Relaxed structures: MgSc4AgZn2

Films of MgSc4AgZn2 with (11-20) faces were cut to different thicknesses. Each has the bulk's composition, and bare surfaces. Indices refer to the conventional cell of the ordered crystal (R-3m). On the cubic axes of the simpler crystal in which Mg and Ag aren't told apart, (11-20) is of the type {110}. The in-plane lattice was held at the bulk's, and all atoms relaxed.

MgSc4AgZn2 (R-3m), relaxed in PBEsol:
{"group": "R-3m", "cell": {"a": 4.777, "c": 23.472}, "sites": [["Ag", "3b", 0, 0, 0.5], ["Mg", "3a", 0, 0, 0], ["Sc", "6c", 0, 0, 0.128], ["Sc", "6c", 0, 0, 0.3793], ["Zn", "6c", 0, 0, 0.2566]]}

The (11-20) surface of MgSc4AgZn2 (R-3m), 4.8 Å film, relaxed in r2SCAN:
16
Lattice="8.368 -0.0028 0 -2.7773 7.8787 0 0 0 15.3885" pbc="T T F"
Mg -1.389 3.939 6.021
Ag 4.184 -0.001 6.582
Zn 1.339 2.009 6.604
Sc 4.146 2.908 6.614
Sc 1.444 4.968 6.614
Zn 4.251 5.867 6.604
Sc 6.997 0.896 6.686
Sc -1.406 6.98 6.686
Sc -0.018 3.041 8.703
Sc 5.608 4.835 8.703
Sc 2.833 1.029 8.775
Zn 5.64 1.928 8.784
Ag 2.795 3.938 8.806
Zn -0.049 5.948 8.784
Sc 2.758 6.847 8.775
Mg 0 0 9.368

The (11-20) surface of MgSc4AgZn2 (R-3m), 4.8 Å film, relaxed in PBEsol:
16
Lattice="8.2957 0.0001 0 -2.7505 7.8028 0 0 0 15.3885" pbc="T T F"
Mg -1.375 3.901 6.017
Ag 4.148 0 6.627
Zn 1.344 1.989 6.612
Sc 4.117 2.873 6.606
Sc 1.428 4.93 6.606
Zn 4.201 5.814 6.612
Sc 6.942 0.885 6.715
Sc -1.397 6.917 6.715
Sc -0.022 3.016 8.673
Sc 5.567 4.787 8.673
Sc 2.803 1.028 8.782
Zn 5.577 1.912 8.776
Ag 2.773 3.901 8.761
Zn -0.032 5.89 8.776
Sc 2.742 6.775 8.782
Mg 0 0 9.371

The (11-20) surface of MgSc4AgZn2 (R-3m), 7.2 Å film, relaxed in r2SCAN:
24
Lattice="8.368 -0.0028 0 -2.7773 7.8787 0 0 0 17.7769" pbc="T T F"
Mg -1.389 3.939 6.116
Sc 6.904 0.905 6.459
Sc 4.125 2.9 6.546
Sc 1.466 4.976 6.546
Sc -1.313 6.97 6.459
Zn 1.238 2.029 6.647
Zn 4.352 5.847 6.647
Ag 4.184 -0.001 6.719
Mg 0 0 8.888
Sc 2.796 1.047 8.888
Zn 5.679 1.885 8.888
Sc -0.059 3.072 8.888
Ag 2.795 3.938 8.888
Sc 5.65 4.803 8.888
Zn -0.089 5.991 8.888
Sc 2.795 6.829 8.888
Ag 4.184 -0.001 11.058
Zn 1.238 2.029 11.13
Zn 4.352 5.847 11.13
Sc 4.125 2.9 11.231
Sc 1.466 4.976 11.231
Sc 6.904 0.905 11.318
Sc -1.313 6.97 11.318
Mg -1.389 3.939 11.661

The (11-20) surface of MgSc4AgZn2 (R-3m), 7.2 Å film, relaxed in PBEsol:
24
Lattice="8.2957 0.0001 0 -2.7505 7.8028 0 0 0 17.7769" pbc="T T F"
Mg -1.375 3.901 6.138
Sc 6.842 0.894 6.486
Sc -1.297 6.909 6.486
Sc 4.089 2.871 6.572
Sc 1.456 4.932 6.572
Ag 4.148 0 6.743
Zn 1.228 2.013 6.671
Zn 4.317 5.79 6.671
Mg 0 0 8.888
Sc 2.763 1.038 8.888
Zn 5.623 1.87 8.888
Sc -0.068 3.043 8.888
Ag 2.773 3.901 8.888
Sc 5.614 4.76 8.888
Zn -0.078 5.933 8.888
Sc 2.782 6.764 8.888
Ag 4.148 0 11.034
Zn 1.228 2.013 11.106
Zn 4.317 5.79 11.106
Sc 4.089 2.871 11.205
Sc 1.456 4.932 11.205
Sc 6.842 0.894 11.291
Sc -1.297 6.909 11.291
Mg -1.375 3.901 11.639

The (11-20) surface of MgSc4AgZn2 (R-3m), 9.6 Å film, relaxed in r2SCAN:
32
Lattice="8.368 -0.0028 0 -2.7773 7.8787 0 0 0 20.1654" pbc="T T F"
Mg -1.389 3.939 6.127
Sc 6.895 0.893 6.444
Sc -1.304 6.983 6.444
Zn 1.289 1.997 6.623
Sc 4.116 2.882 6.563
Sc 1.474 4.994 6.563
Zn 4.302 5.878 6.623
Ag 4.184 -0.001 6.733
Mg 0 0 8.846
Zn 5.731 1.939 8.848
Sc 0.003 3.027 8.836
Ag 2.795 3.938 8.847
Sc 5.588 4.849 8.836
Zn -0.14 5.936 8.848
Sc 2.81 1.017 8.932
Sc 2.781 6.859 8.932
Sc 4.17 2.919 11.233
Sc 1.421 4.957 11.233
Ag 4.184 -0.001 11.318
Sc 6.977 0.91 11.329
Zn 1.248 1.997 11.317
Mg -1.389 3.939 11.319
Zn 4.343 5.879 11.317
Sc -1.386 6.966 11.329
Ag 2.795 3.938 13.433
Zn 5.69 1.939 13.542
Zn -0.099 5.937 13.542
Sc 2.863 1.054 13.602
Sc 2.728 6.822 13.602
Sc 0.084 3.043 13.721
Sc 5.507 4.833 13.721
Mg 0 0 14.038

The (11-20) surface of MgSc4AgZn2 (R-3m), 9.6 Å film, relaxed in PBEsol:
32
Lattice="8.2957 0.0001 0 -2.7505 7.8028 0 0 0 20.1654" pbc="T T F"
Mg -1.375 3.901 6.147
Sc 6.838 0.885 6.485
Sc -1.293 6.918 6.485
Sc 4.085 2.855 6.604
Sc 1.46 4.948 6.604
Zn 1.285 1.979 6.655
Zn 4.26 5.824 6.655
Ag 4.148 0 6.779
Sc -0.008 2.997 8.84
Sc 5.554 4.806 8.84
Mg 0 0 8.867
Zn 5.679 1.916 8.862
Ag 2.773 3.901 8.857
Zn -0.134 5.887 8.862
Sc 2.777 1.007 8.952
Sc 2.768 6.796 8.952
Sc 4.143 2.894 11.213
Sc 1.402 4.909 11.213
Ag 4.148 0 11.309
Sc 6.929 0.905 11.325
Zn 1.242 1.985 11.303
Mg -1.375 3.901 11.298
Zn 4.303 5.818 11.303
Sc -1.384 6.898 11.325
Ag 2.773 3.901 13.386
Zn 5.635 1.923 13.511
Zn -0.09 5.88 13.511
Sc 2.835 1.047 13.561
Sc 2.71 6.756 13.561
Sc 0.083 3.017 13.68
Sc 5.463 4.786 13.68
Mg 0 0 14.019

The (11-20) surface of MgSc4AgZn2 (R-3m), 11.9 Å film, relaxed in r2SCAN:
40
Lattice="8.368 -0.0028 0 -2.7773 7.8787 0 0 0 22.5538" pbc="T T F"
Mg -1.389 3.939 6.117
Sc 6.901 0.885 6.441
Sc -1.31 6.991 6.441
Sc 4.097 2.886 6.504
Sc 1.493 4.99 6.504
Zn 1.282 2.001 6.589
Zn 4.309 5.874 6.589
Ag 4.184 -0.001 6.715
Zn 5.699 1.946 8.832
Sc 0.021 3.03 8.818
Ag 2.795 3.938 8.832
Sc 5.57 4.846 8.818
Zn -0.108 5.929 8.832
Mg 0 0 8.872
Sc 2.822 1.038 8.924
Sc 2.769 6.838 8.924
Ag 4.184 -0.001 11.277
Sc 6.891 0.962 11.277
Zn 1.195 1.928 11.277
Sc 4.14 2.957 11.277
Mg -1.389 3.939 11.277
Sc 1.451 4.918 11.277
Zn 4.396 5.947 11.277
Sc -1.3 6.914 11.277
Sc 2.822 1.038 13.63
Sc 2.769 6.838 13.63
Mg 0 0 13.682
Zn 5.699 1.946 13.722
Sc 0.021 3.03 13.736
Ag 2.795 3.938 13.721
Sc 5.57 4.846 13.736
Zn -0.108 5.929 13.722
Ag 4.184 -0.001 15.839
Zn 1.282 2.001 15.965
Zn 4.309 5.874 15.965
Sc 6.901 0.885 16.113
Sc 4.097 2.886 16.05
Sc 1.493 4.99 16.05
Sc -1.31 6.991 16.113
Mg -1.389 3.939 16.437

The (11-20) surface of MgSc4AgZn2 (R-3m), 11.9 Å film, relaxed in PBEsol:
40
Lattice="8.2957 0.0001 0 -2.7505 7.8028 0 0 0 22.5538" pbc="T T F"
Mg -1.375 3.901 6.149
Sc 6.839 0.878 6.491
Sc -1.294 6.925 6.491
Zn 1.277 1.981 6.639
Sc 4.065 2.858 6.559
Sc 1.48 4.945 6.559
Zn 4.268 5.821 6.639
Ag 4.148 0 6.781
Sc 0.007 3.002 8.834
Sc 5.539 4.801 8.834
Mg 0 0 8.894
Zn 5.643 1.925 8.851
Ag 2.773 3.901 8.865
Zn -0.098 5.878 8.851
Sc 2.786 1.031 8.96
Sc 2.76 6.772 8.96
Ag 4.148 0 11.277
Sc 6.841 0.958 11.277
Zn 1.183 1.919 11.277
Sc 4.114 2.937 11.277
Mg -1.375 3.901 11.277
Sc 1.431 4.866 11.277
Zn 4.362 5.884 11.277
Sc -1.296 6.845 11.277
Sc 2.786 1.031 13.594
Sc 2.76 6.772 13.594
Mg 0 0 13.66
Zn 5.643 1.925 13.703
Sc 0.007 3.002 13.72
Ag 2.773 3.901 13.688
Sc 5.539 4.801 13.72
Zn -0.098 5.878 13.703
Ag 4.148 0 15.772
Zn 1.277 1.981 15.914
Zn 4.268 5.821 15.914
Sc 4.065 2.858 15.995
Sc 1.48 4.945 15.995
Sc 6.839 0.878 16.063
Sc -1.294 6.925 16.063
Mg -1.375 3.901 16.404
